Relaxed structures: Cu2ZnSiS4

In Cu2ZnSiS4, one S atom in 16 was replaced by Cl, Sb or Te. All runs used one cell of 32 atoms, in which the atoms and the lattice relaxed.

Cu2ZnSiS4 (I-42m), relaxed in HSE12:
{"group": "I-42m", "cell": {"a": 5.243, "c": 10.63}, "sites": [["Cu", "4d", 0, 0.5, 0.25], ["S", "8i", 0.2314, 0.2314, 0.6204], ["Si", "2b", 0, 0, 0.5], ["Zn", "2a", 0, 0, 0]]}

Cl substituting for S in Cu2ZnSiS4 (I-42m), 1 in 16, relaxed in r2SCAN:
32
Lattice="5.2865 -5.2865 -0.0038 -5.3212 -5.3212 0 0.0213 5.2999 -10.4452" pbc="T T T"
Zn -0.031 0.031 -10.429
S 1.383 -3.858 -9.205
S -1.381 -1.477 -9.183
S 3.858 -1.383 -9.205
S 1.477 1.381 -9.183
Cu -2.252 0.302 -8.205
Cu -0.302 2.252 -8.205
Cu 0.023 -2.652 -7.804
Cu 2.652 -0.023 -7.804
S -1.205 -4.116 -6.541
S 1.199 -1.199 -6.489
S -1.272 1.272 -6.463
Cl -4.118 -1.203 -6.349
Zn 2.599 -2.599 -5.197
Si -0.028 0.028 -5.183
Si -0.061 -5.26 -5.133
Zn -2.319 -3.002 -4.85
S -1.28 -6.536 -3.921
S -4.107 -4.061 -3.913
S 1.215 -4.041 -3.921
S -1.26 -1.215 -3.913
Cu -0.039 -7.933 -2.594
Cu -2.682 -5.292 -2.594
Cu 2.612 -5.282 -2.594
Cu -0.029 -2.639 -2.594
S 1.356 -6.677 -1.297
S -1.444 -3.877 -1.29
S 3.872 -3.872 -1.315
S 1.411 -1.411 -1.283
Si 2.595 -7.916 -0.043
Zn 5.279 -5.279 -0.024
Si 2.651 -2.651 -0.022

Cl substituting for S in Cu2ZnSiS4 (I-42m), 1 in 16, relaxed in PBEsol:
32
Lattice="5.2411 -5.2411 -0.0061 -5.2885 -5.2885 0 0.0298 5.2586 -10.3701" pbc="T T T"
Zn -0.057 0.057 -10.326
S 1.369 -3.846 -9.121
S -1.345 -1.485 -9.104
S 3.846 -1.369 -9.121
S 1.485 1.345 -9.104
Cu -2.192 0.305 -8.179
Cu -0.305 2.192 -8.179
Cu 0.032 -2.654 -7.736
Cu 2.654 -0.032 -7.736
S -1.223 -4.065 -6.498
S 1.211 -1.211 -6.461
S -1.263 1.263 -6.417
Cl -4.074 -1.214 -6.302
Si -0.085 -5.203 -5.064
Zn 2.584 -2.584 -5.145
Si -0.015 0.015 -5.149
Zn -2.446 -2.843 -4.973
S -1.293 -6.507 -3.862
S -4.062 -4.032 -3.869
S 1.218 -3.996 -3.862
S -1.256 -1.226 -3.869
Cu -0.036 -7.877 -2.572
Cu -2.674 -5.265 -2.566
Cu 2.588 -5.253 -2.572
Cu -0.023 -2.615 -2.566
S 1.317 -6.606 -1.292
S 3.861 -3.861 -1.332
S -1.44 -3.848 -1.311
S 1.396 -1.396 -1.282
Si 2.562 -7.85 -0.041
Si 2.644 -2.644 -0.021
Zn -0.001 0.001 -0.013

Cl substituting for S in Cu2ZnSiS4 (I-42m), 1 in 16, relaxed in HSE06:
32
Lattice="5.3321 -5.3321 -0.0122 -5.3104 -5.3104 0 0.0013 5.3091 -10.61" pbc="T T T"
S 1.408 -3.871 -9.375
S -1.388 -1.479 -9.356
S 3.871 -1.408 -9.375
S 1.479 1.388 -9.356
Cu -2.328 0.26 -8.308
Cu -0.26 2.328 -8.308
Cu 0.032 -2.655 -7.944
Cu 2.655 -0.032 -7.944
S -1.179 -4.131 -6.636
S 1.201 -1.201 -6.575
S -1.27 1.27 -6.599
Cl -4.161 -1.15 -6.402
Zn 2.639 -2.639 -5.323
Si -0.035 0.035 -5.294
Si -0.055 -5.255 -5.227
Zn -2.107 -3.203 -4.695
S -1.247 -6.553 -4.013
S -4.141 -4.063 -4.002
S 1.243 -4.063 -4.013
S -1.247 -1.169 -4.002
Cu -0.006 -7.962 -2.655
Cu -2.648 -5.264 -2.683
Cu 2.652 -5.305 -2.655
Cu -0.046 -2.663 -2.683
S 1.428 -6.738 -1.312
S -1.429 -3.881 -1.264
S 3.881 -3.881 -1.308
S 1.426 -1.426 -1.295
Zn 5.319 -5.319 -0.053
Si 2.656 -7.967 -0.042
Zn 0.008 -5.318 -0.018
Si 2.657 -2.657 -0.035

Sb substituting for S in Cu2ZnSiS4 (I-42m), 1 in 16, spin-polarized, relaxed in r2SCAN:
32
Lattice="5.308 -5.308 -0.0145 -5.2114 -5.2114 0 -0.0338 5.2452 -10.6087" pbc="T T T"
Zn 0.057 -5.268 -10.593
Si -2.581 -2.63 -10.613
S -1.294 -1.421 -9.363
S 1.421 1.294 -9.363
S 1.449 -3.835 -9.341
S 3.835 -1.449 -9.341
Cu -2.373 0.206 -8.144
Cu -0.206 2.373 -8.144
Cu 0.027 -2.662 -7.938
Cu 2.662 -0.027 -7.938
Sb -3.918 -1.294 -6.824
S 1.224 -1.224 -6.586
S -1.192 -4.02 -6.548
S -1.251 1.251 -6.513
Si 0.031 -5.242 -5.263
Zn -2.541 -2.67 -5.224
Zn 2.607 -2.607 -5.246
Si 0.026 -0.026 -5.249
S -1.213 -6.455 -3.945
S -4.002 -4.025 -3.934
S 1.244 -3.999 -3.945
S -1.186 -1.21 -3.934
Cu 0.032 -7.905 -2.696
Cu 2.694 -5.243 -2.696
Cu -2.603 -5.248 -2.606
Cu 0.037 -2.608 -2.606
S 1.467 -6.679 -1.395
S 3.891 -3.891 -1.284
S -1.391 -3.821 -1.296
S 1.415 -1.415 -1.23
Si 2.665 -7.877 -0.072
Zn 0.065 -5.277 -0.117

Sb substituting for S in Cu2ZnSiS4 (I-42m), 1 in 16, spin-polarized, relaxed in PBEsol:
32
Lattice="5.2762 -5.2762 -0.0159 -5.178 -5.178 0 -0.0331 5.2111 -10.5137" pbc="T T T"
Zn 0.059 -5.237 -10.491
Si -2.565 -2.613 -10.516
S -1.269 -1.408 -9.261
S 1.408 1.269 -9.261
S 1.434 -3.819 -9.234
S 3.819 -1.434 -9.234
Cu -2.337 0.218 -8.093
Cu -0.218 2.337 -8.093
Cu 0.031 -2.648 -7.865
Cu 2.648 -0.031 -7.865
Sb -3.883 -1.295 -6.796
S -1.186 -3.992 -6.507
S 1.226 -1.226 -6.547
S -1.255 1.255 -6.458
Si 0.043 -5.221 -5.221
Zn -2.52 -2.658 -5.175
Zn 2.59 -2.59 -5.198
Si 0.026 -0.026 -5.205
S -1.212 -6.42 -3.892
S -3.969 -3.988 -3.881
S 1.242 -3.966 -3.892
S -1.19 -1.209 -3.881
Cu 0.031 -7.856 -2.673
Cu 2.678 -5.209 -2.673
Cu -2.587 -5.212 -2.58
Cu 0.034 -2.591 -2.58
S 1.451 -6.629 -1.407
S 3.877 -3.877 -1.286
S -1.374 -3.804 -1.297
S 1.396 -1.396 -1.232
Si 2.647 -7.825 -0.072
Zn 0.067 -5.245 -0.12

Te substituting for S in Cu2ZnSiS4 (I-42m), 1 in 16, relaxed in r2SCAN:
32
Lattice="5.2873 -5.2873 -0.0141 -5.2562 -5.2562 0 -0.0014 5.2576 -10.5677" pbc="T T T"
Zn 0.019 -5.276 -10.562
S 1.428 -3.839 -9.314
S -1.32 -1.439 -9.327
S 3.839 -1.428 -9.314
S 1.439 1.32 -9.327
Cu -2.415 0.151 -8.127
Cu -0.151 2.415 -8.127
Cu 0.023 -2.657 -7.908
Cu 2.657 -0.023 -7.908
Te -3.975 -1.282 -6.731
S 1.235 -1.235 -6.563
S -1.228 -4.028 -6.546
S -1.225 1.225 -6.513
Zn 2.638 -2.638 -5.264
Si 0.016 -0.016 -5.255
Si -0.041 -5.215 -5.203
Zn -2.547 -2.709 -5.156
S -1.255 -6.479 -3.937
S -4.041 -4.063 -3.93
S 1.223 -4.002 -3.937
S -1.194 -1.215 -3.93
Cu -0.003 -7.916 -2.671
Cu 2.66 -5.254 -2.671
Cu -2.642 -5.273 -2.587
Cu 0.017 -2.614 -2.587
S 1.425 -6.682 -1.375
S 3.875 -3.875 -1.3
S -1.412 -3.844 -1.294
S 1.408 -1.408 -1.239
Si 2.629 -7.885 -0.06
Zn 0.028 -5.284 -0.085
Si 2.654 -2.654 -0.007

Te substituting for S in Cu2ZnSiS4 (I-42m), 1 in 16, relaxed in PBEsol:
32
Lattice="5.2588 -5.2588 -0.0141 -5.2269 -5.2269 0 -0.0018 5.2287 -10.4641" pbc="T T T"
Zn 0.018 -5.245 -10.455
Si 2.637 2.59 -10.47
S 1.412 -3.825 -9.202
S -1.3 -1.426 -9.217
S 3.825 -1.412 -9.202
S 1.426 1.3 -9.217
Cu -2.396 0.154 -8.056
Cu -0.154 2.396 -8.056
Cu 0.024 -2.645 -7.829
Cu 2.645 -0.024 -7.829
Te -3.947 -1.28 -6.682
S -1.227 -4 -6.502
S 1.237 -1.237 -6.52
S -1.228 1.228 -6.463
Si -0.039 -5.188 -5.152
Zn 2.622 -2.622 -5.212
Si 0.017 -0.017 -5.206
Zn -2.53 -2.697 -5.104
S -1.257 -6.452 -3.881
S -4.012 -4.031 -3.874
S 1.225 -3.97 -3.881
S -1.196 -1.215 -3.874
Cu -0.004 -7.872 -2.646
Cu -2.628 -5.242 -2.559
Cu 2.645 -5.223 -2.646
Cu 0.015 -2.599 -2.559
S 1.41 -6.637 -1.384
S 3.862 -3.862 -1.305
S -1.396 -3.831 -1.296
S 1.39 -1.39 -1.24
Si 2.613 -7.84 -0.059
Zn 0.029 -5.256 -0.085

Te substituting for S in Cu2ZnSiS4 (I-42m), 1 in 16, relaxed in HSE12:
32
Lattice="5.3059 -5.3059 -0.0149 -5.2716 -5.2716 0 -0.0024 5.274 -10.7113" pbc="T T T"
Zn 0.025 -5.296 -10.709
S 1.443 -3.844 -9.467
S -1.338 -1.453 -9.477
S 3.844 -1.443 -9.467
S 1.453 1.338 -9.477
Cu -2.433 0.146 -8.228
Cu -0.146 2.433 -8.228
Cu 0.024 -2.662 -8.014
Cu 2.662 -0.024 -8.014
Te -3.997 -1.275 -6.804
S -1.222 -4.05 -6.607
S 1.228 -1.228 -6.622
S -1.22 1.22 -6.576
Si -0.038 -5.233 -5.278
Zn 2.647 -2.647 -5.335
Si 0.014 -0.014 -5.325
Zn -2.556 -2.715 -5.237
S -1.244 -6.489 -4.019
S -4.06 -4.083 -4.012
S 1.218 -4.028 -4.019
S -1.189 -1.211 -4.012
Cu 0.002 -7.942 -2.708
Cu 2.671 -5.274 -2.708
Cu -2.648 -5.29 -2.626
Cu 0.018 -2.623 -2.626
S 1.443 -6.715 -1.365
S 3.879 -3.879 -1.292
S -1.424 -3.847 -1.286
S 1.425 -1.425 -1.236
Si 2.643 -7.914 -0.06
Zn 0.032 -5.304 -0.082
Si 2.664 -2.664 -0.009

Te substituting for S in Cu2ZnSiS4 (I-42m), 1 in 16, relaxed in HSE06:
32
Lattice="5.3121 -5.3121 -0.0149 -5.2784 -5.2784 0 -0.0021 5.2804 -10.6962" pbc="T T T"
Zn 0.024 -5.302 -10.694
S -1.338 -1.455 -9.458
S 1.455 1.338 -9.458
S 1.444 -3.85 -9.447
S 3.85 -1.444 -9.447
Cu -2.434 0.147 -8.218
Cu -0.147 2.434 -8.218
Cu 0.024 -2.667 -8.003
Cu 2.667 -0.024 -8.003
Te -4.001 -1.278 -6.799
S -1.224 -4.054 -6.604
S 1.23 -1.23 -6.619
S -1.222 1.222 -6.573
Si -0.038 -5.24 -5.27
Zn 2.65 -2.65 -5.327
Si 0.015 -0.015 -5.318
Zn -2.559 -2.719 -5.229
S -1.247 -6.498 -4.007
S -4.065 -4.087 -4.001
S 1.22 -4.031 -4.007
S -1.192 -1.213 -4.001
Cu 0.001 -7.951 -2.704
Cu 2.673 -5.28 -2.704
Cu -2.652 -5.295 -2.622
Cu 0.017 -2.627 -2.622
S 1.443 -6.722 -1.368
S -1.425 -3.853 -1.29
S 3.884 -3.884 -1.296
S 1.425 -1.425 -1.24
Si 2.645 -7.923 -0.059
Zn 0.031 -5.309 -0.081
Si 2.667 -2.667 -0.009
